Crystal record: Ti2NbSb (P4/mmm)

The starting structure is a calculated one from the Open Quantum Materials Database.

We optimised the atoms and lattice with plane-wave r2SCAN in our DFT code, keeping the symmetry. For comparison we relaxed it with PBEsol (our DFT code).

Computing times, on virtual CPUs of a shared AMD EPYC server
Method | k-points | One run
r2SCAN (our DFT code) | 10×10×6 | 30 s on 1 CPU
PBEsol (our DFT code) | 10×10×6 | 15 s on 1 CPU
MS-PBEl (VASP) | 10×10×6 | not given
rSCAN (GPAW) | 10×10×6 | not given
HSE06 (our DFT code) | 8×8×5 | 43 s on 2 CPUs
PBEsol+DMFT (w2dynamics) | 16×16×10 | not given
One run is the wall time to compute the 4-atom cell from scratch, at fixed geometry with those k-points, plus any analysis of its bands, orbitals and charges, which differs between methods. DMFT's k-points and times are for primitive cells, which can have fewer atoms, and one run covers its bands and all the iterations of its loop.

The plasma energy is the unscreened one, from the bands' slopes on the Fermi surface, which was sampled on a fine grid of its own, and not on the k-mesh. It is not the plasmon's energy, which is shifted by transitions between bands. Among metals that have been measured, Drude fits to optical data mostly come within 10% of such values for simple and noble metals. They are up to about 40% lower for transition metals and their compounds, and lower still for strongly correlated ones. The mean over directions is a root mean square. The resistivity is only the part that phonons cause in a perfect, ordered crystal, by the Boltzmann equation with harmonic phonons and no thermal expansion. In tests, half of 74 compounds measured 1.1 to 2 times r2SCAN's value, or 1.2 to 2.1 times PBEsol's, in part from their defects. A quarter measured more, carbides often several times as much, and a few about a third less than was computed. The mean over directions is the inverse of the mean conductivity, and is near a polycrystal's value.

Property | r2SCAN | PBEsol
Formation energy (eV/atom) | −0.403 | −0.401
Volume per atom (Å³) | 18.10 | 17.58
Resistivity from phonons at 300 K (mean over directions), in μΩ cm | 27.0 | 25.7
Drude plasma energy (mean over directions), in eV | 3.88 | 3.93

It has no band gap in r2SCAN, and the states at the Fermi level are mainly Ti d. It has none in HSE06 either. Dynamical mean-field theory (PBEsol+DMFT in w2dynamics; U = 3 eV and J = 0.48 eV on Nb d; U = 3.7 eV and J = 0.57 eV on Ti d; a static U of 2 eV on Sb p) describes the paramagnet at 600 K. Such results depend on U and J, and some true Mott insulators stay metals. The paramagnet is a Fermi liquid. It has a mass enhancement of 1.2 and no large unscreened d moment.

At 0 K, r2SCAN finds no imaginary vibration in a supercell of 128 atoms.

{"space_group": "P4/mmm (No. 123)", "abc_angstrom": [3.481, 3.481, 5.975], "angles": [90, 90, 90], "sites": [["Ti", "2g", 0, 0, 0.2436], ["Nb", "1c", 0.5, 0.5, 0], ["Sb", "1d", 0.5, 0.5, 0.5]]}